SrRhCl6 (R-3m)

This crystal was derived from SrRhF6 (R-3m) by replacing F by Cl.

Our DFT code relaxed the cell in PBEsol, with our DFT code's soft PAW datasets, plane waves to 420 eV, Gaussian smearing of 0.1 eV. That geometry also served for r2SCAN (VASP). A copy was also relaxed with the machine-learned potential SevenNet-0.

Computing times, on virtual CPUs of a shared AMD EPYC server
Method | k-points | One run
PBEsol (our DFT code) | 7×7×7 | 46 s on 1 CPU
r2SCAN (VASP) | 7×7×7 | not given
SevenNet-0 | n/a | under 1 s on 1 CPU
PBEsol+DMFT (w2dynamics) | 6×6×6 | not given
One run is the wall time to compute the 8-atom cell from scratch, at fixed geometry with those k-points, plus any analysis of its bands, orbitals and charges, which differs between methods. DMFT's k-points and times are for primitive cells, which can have fewer atoms, and one run covers its bands and all the iterations of its loop.

The cell's proportions changed by 33% as it relaxed. A machine-learned potential finds that this structure, once disturbed, distorts and gains at least 24 meV per atom. PBEsol often misses the gap of magnetic compounds like this one. Bulk SrRhCl6 was computed with parallel spins. At its relaxed geometry under PBEsol, the lower of two antiparallel starts ends within 15 meV per magnetic atom, so the true order is left open.

The crystal is trigonal (R-3m). Its primitive cell in POSCAR format:
SrRhCl6
1.0
5.0287 2.9033 2.4232
-5.0287 2.9033 2.4232
0 -5.8067 2.4232
Cl Sr Rh
6 1 1
Direct
0.7929 0.4712 0.7929
0.2071 0.5288 0.2071
0.7929 0.7929 0.4712
0.2071 0.2071 0.5288
0.4712 0.7929 0.7929
0.5288 0.2071 0.2071
0 0 0
0.5 0.5 0.5

Property | PBEsol | SevenNet-0 | r2SCAN
Formation energy (eV/atom) | −1.241 | −1.310 | n/a
Spin moment per atom (μB) | 0.12 | n/a | 0.12
Volume per atom (Å³) | 26.53 | 29.32 | n/a
Bulk modulus (GPa) | n/a | 14 | n/a

It has no band gap in PBEsol, and the states at the Fermi level are mainly Cl p and Rh d. The hybrid HSE06 in our DFT code has no result, as its electronic state failed the program's own checks. The hybrid HSE06 in the program VASP has no result, as it failed a test of convergence. Dynamical mean-field theory (PBEsol+DMFT in w2dynamics; U = 4.5 eV and J = 0.67 eV on Rh d; a static U of 4 eV on Cl p) describes the paramagnet at 600 K. Such results depend on U and J, and some true Mott insulators stay metals. The paramagnet is a bad metal, in which d electrons of Rh scatter too strongly to form quasiparticles, so it has no mass enhancement. It has unscreened d moments of up to 0.7 μB.

At 0 K, PBEsol finds it unstable, with imaginary vibration at the zone centre (down to 38i cm⁻¹).